Relaxed structures: HfZrTi2O8

One point defect at a time was put into HfZrTi2O8: Hf-on-Ti antisite (site 1 of 2); H interstitial; Cu interstitial. The perfect cell has 36 atoms. Its lattice was held, and the atoms relaxed.

A neutral Hf-on-Ti antisite (site 1 of 2) in HfZrTi2O8 (P2), 36-atom cell, relaxed in PBE:
36
Lattice="-5.5112 -5.5252 0.0167 2.7407 -5.5252 5.1357 -2.7704 5.5252 5.1524" pbc="T T T"
O -5.508 -5.538 2.082
O -2.729 -2.81 2.097
Hf -4.115 -6.962 2.577
Ti -1.409 -4.099 2.591
Hf -4.138 -1.415 2.605
Hf -1.384 1.397 2.567
O -2.726 -5.484 3.028
O -0.057 -2.805 3.053
O -2.782 0.019 3.087
O -5.501 -2.79 3.16
O -1.371 -4.069 4.635
O -4.199 -6.942 4.688
O -4.187 -1.429 4.75
O -1.347 1.436 4.727
Zr -2.766 -5.5 5.15
Ti -0.037 -2.759 5.112
Ti -5.5 -2.782 5.199
Zr -2.801 0.045 5.198
O 1.322 -4.091 5.547
O -1.348 -6.96 5.619
O -6.838 -1.445 5.613
O -1.379 -1.411 5.579
O -4.163 -4.094 5.68
O -4.215 1.459 5.674
O -0.035 -2.765 7.143
O -2.81 -5.495 7.281
O -5.472 -2.829 7.254
O -2.838 0.057 7.304
Ti -4.134 -4.135 7.722
Hf -1.428 -1.394 7.705
O -5.483 -5.497 8.151
O -2.814 -2.822 8.216
O -4.107 -4.094 9.787
O -1.442 -1.443 9.815
Zr -5.516 -5.515 10.261
Ti -2.788 -2.781 10.286

A neutral H interstitial in HfZrTi2O8 (P2), 36-atom cell, spin-polarized, relaxed in PBE:
37
Lattice="-5.5112 -5.5252 0.0167 2.7407 -5.5252 5.1357 -2.7704 5.5252 5.1524" pbc="T T T"
O -5.426 -5.363 2.079
O -2.996 -3.057 2.184
H -3.646 -3.785 2.287
Hf -4.116 -6.914 2.52
Ti -1.336 1.444 2.503
Ti -1.254 -4.154 2.552
Hf -4.17 -1.29 2.56
O -2.656 -5.524 2.97
O -5.573 -2.729 3.028
O -0.104 -2.714 2.983
O -2.64 0.013 2.957
O -4.143 -6.947 4.637
O -1.276 -4.106 4.582
O -1.326 1.471 4.569
O -4.201 -1.325 4.653
Zr -2.736 -5.485 5.077
Ti 0.004 -2.763 5.093
Ti -5.516 -2.745 5.089
Zr -2.744 0.089 5.091
O -1.343 -1.394 5.539
O -1.256 -6.924 5.591
O 1.364 -4.059 5.585
O -4.137 -4.038 5.567
O -6.857 -1.401 5.566
O -4.156 1.549 5.66
O 0.021 -2.824 7.147
O -2.79 -5.432 7.204
O -5.505 -2.814 7.161
O -2.749 0.076 7.224
Ti -4.168 -4.083 7.63
Hf -1.334 -1.393 7.639
O -5.451 -5.47 8.087
O -2.799 -2.767 8.152
O -4.1 -4.063 9.698
O -1.408 -1.39 9.749
Ti -2.77 -2.751 10.113
Zr -5.512 -5.463 10.226

A neutral Cu interstitial in HfZrTi2O8 (P2), 36-atom cell, spin-polarized, relaxed in PBE:
37
Lattice="-5.5112 -5.5252 0.0167 2.7407 -5.5252 5.1357 -2.7704 5.5252 5.1524" pbc="T T T"
O -2.757 -2.805 2.114
O -0.046 0.032 2.136
Cu -4.152 -4.148 2.326
Hf -4.129 -7.011 2.566
Ti -1.325 -4.127 2.568
Hf -4.158 -1.315 2.577
Ti -1.463 1.454 2.554
O -2.678 -5.563 3.001
O -0.05 -2.822 3.044
O -2.734 0.07 3.005
O -5.604 -2.734 3.065
O -1.361 -4.092 4.606
O -1.362 1.464 4.604
O -4.194 -6.955 4.674
O -4.202 -1.382 4.679
Zr -2.785 -5.5 5.133
Ti -5.528 -2.768 5.139
Ti -0.035 -2.786 5.132
Zr -2.771 0.06 5.138
O -1.349 -6.939 5.603
O -4.188 -4.07 5.607
O 1.313 -4.088 5.643
O -6.882 -1.414 5.616
O -1.369 -1.408 5.584
O -4.2 1.47 5.664
O -2.816 -5.444 7.248
O -5.518 -2.853 7.2
O -0.03 -2.816 7.194
O -2.801 0.065 7.26
Ti -4.166 -4.114 7.707
Hf -1.416 -1.398 7.692
O -5.495 -5.5 8.149
O -2.839 -2.788 8.2
O -4.141 -4.082 9.736
O -1.46 -1.414 9.806
Ti -2.8 -2.768 10.237
Zr -0.043 0.027 10.241
